Relaxed structures: Cd4ZnSeTe4

In Cd4ZnSeTe4, every Cd atom was replaced by Mg, Hg or Pb. Each began in the structure of Cd4ZnSeTe4, and the atoms and the lattice relaxed within its symmetry.

Cd4ZnSeTe4 (Cm), relaxed in PBEsol:
{"group": "Cm", "cell": {"a": 14.799, "b": 4.468, "c": 10.93, "beta": 119.31}, "sites": [["Cd", "2a", 0.093, 0.5, 0.4019], ["Cd", "2a", 0.1991, 0, 0.8006], ["Cd", "2a", 0.3101, 0.5, 0.2243], ["Cd", "2a", 0.4989, 0.5, 0.9869], ["Se", "2a", 0.4019, 0, 0.3638], ["Te", "2a", 0.1003, 0.5, 0.1501], ["Te", "2a", 0.2083, 0, 0.5505], ["Te", "2a", 0.3016, 0.5, 0.9619], ["Te", "2a", 0.4883, 0.5, 0.7241], ["Zn", "2a", 0.3984, 0, 0.5857]]}

Mg4ZnSeTe4 (Cm), relaxed in PBEsol:
{"group": "Cm", "cell": {"a": 14.677, "b": 4.421, "c": 10.844, "beta": 119.23}, "sites": [["Mg", "2a", 0.0901, 0.5, 0.3996], ["Mg", "2a", 0.201, 0, 0.8011], ["Mg", "2a", 0.3118, 0.5, 0.2271], ["Mg", "2a", 0.4992, 0.5, 0.9895], ["Se", "2a", 0.4009, 0, 0.3592], ["Te", "2a", 0.1017, 0.5, 0.1511], ["Te", "2a", 0.2058, 0, 0.5484], ["Te", "2a", 0.302, 0.5, 0.9636], ["Te", "2a", 0.49, 0.5, 0.7261], ["Zn", "2a", 0.3977, 0, 0.5844]]}

Mg4ZnSeTe4 (Cm), relaxed in r2SCAN:
{"group": "Cm", "cell": {"a": 14.748, "b": 4.445, "c": 10.894, "beta": 119.31}, "sites": [["Mg", "2a", 0.0005, 0, 0.0092], ["Mg", "2a", 0.1881, 0, 0.7737], ["Mg", "2a", 0.299, 0.5, 0.1988], ["Mg", "2a", 0.4101, 0, 0.6008], ["Se", "2a", 0.0991, 0.5, 0.6417], ["Te", "2a", 0.0094, 0, 0.2723], ["Te", "2a", 0.198, 0, 0.0372], ["Te", "2a", 0.2953, 0.5, 0.4519], ["Te", "2a", 0.3979, 0, 0.8486], ["Zn", "2a", 0.1026, 0.5, 0.4158]]}

Hg4ZnSeTe4 (Cm), relaxed in r2SCAN:
{"group": "Cm", "cell": {"a": 14.977, "b": 4.526, "c": 11.062, "beta": 119.32}, "sites": [["Hg", "2a", 0.0016, 0, 0.0169], ["Hg", "2a", 0.1929, 0, 0.7763], ["Hg", "2a", 0.3003, 0.5, 0.1978], ["Hg", "2a", 0.4049, 0, 0.5957], ["Se", "2a", 0.0973, 0.5, 0.6344], ["Te", "2a", 0.0119, 0, 0.2779], ["Te", "2a", 0.1979, 0, 0.0371], ["Te", "2a", 0.2901, 0.5, 0.4479], ["Te", "2a", 0.4018, 0, 0.8507], ["Zn", "2a", 0.1011, 0.5, 0.4152]]}

Pb4ZnSeTe4 (Cm), relaxed in r2SCAN:
{"group": "Cm", "cell": {"a": 15.744, "b": 4.479, "c": 11.703, "beta": 124.41}, "sites": [["Pb", "2a", 0.0771, 0.5, 0.4225], ["Pb", "2a", 0.2745, 0.5, 0.2041], ["Pb", "2a", 0.4104, 0, 0.6344], ["Pb", "2a", 0.4716, 0.5, 0.036], ["Se", "2a", 0.0087, 0, 0.5904], ["Te", "2a", 0.0591, 0.5, 0.9535], ["Te", "2a", 0.1706, 0, 0.3441], ["Te", "2a", 0.2635, 0.5, 0.722], ["Te", "2a", 0.3186, 0, 0.0644], ["Zn", "2a", 0.1958, 0, 0.7785]]}

Hg4ZnSeTe4 (Cm), held on the lattice of Cd4ZnSeTe4, relaxed in PBEsol:
{"group": "Cm", "cell": {"a": 14.799, "b": 4.468, "c": 10.93, "beta": 119.31}, "sites": [["Hg", "2a", 0.0948, 0.5, 0.4037], ["Hg", "2a", 0.1993, 0, 0.8016], ["Hg", "2a", 0.3077, 0.5, 0.2237], ["Hg", "2a", 0.4983, 0.5, 0.9839], ["Se", "2a", 0.4027, 0, 0.365], ["Te", "2a", 0.0985, 0.5, 0.1493], ["Te", "2a", 0.2097, 0, 0.552], ["Te", "2a", 0.3019, 0.5, 0.9626], ["Te", "2a", 0.4881, 0.5, 0.7227], ["Zn", "2a", 0.399, 0, 0.5855]]}

Hg4ZnSeTe4 (Cm), held on the lattice of Cd4ZnSeTe4, relaxed in r2SCAN:
{"group": "Cm", "cell": {"a": 14.944, "b": 4.509, "c": 11.036, "beta": 119.28}, "sites": [["Hg", "2a", 0.0017, 0, 0.0173], ["Hg", "2a", 0.193, 0, 0.7762], ["Hg", "2a", 0.3003, 0.5, 0.1978], ["Hg", "2a", 0.4052, 0, 0.5958], ["Se", "2a", 0.0973, 0.5, 0.6344], ["Te", "2a", 0.0118, 0, 0.278], ["Te", "2a", 0.1978, 0, 0.0368], ["Te", "2a", 0.29, 0.5, 0.4478], ["Te", "2a", 0.4018, 0, 0.8507], ["Zn", "2a", 0.1011, 0.5, 0.4151]]}
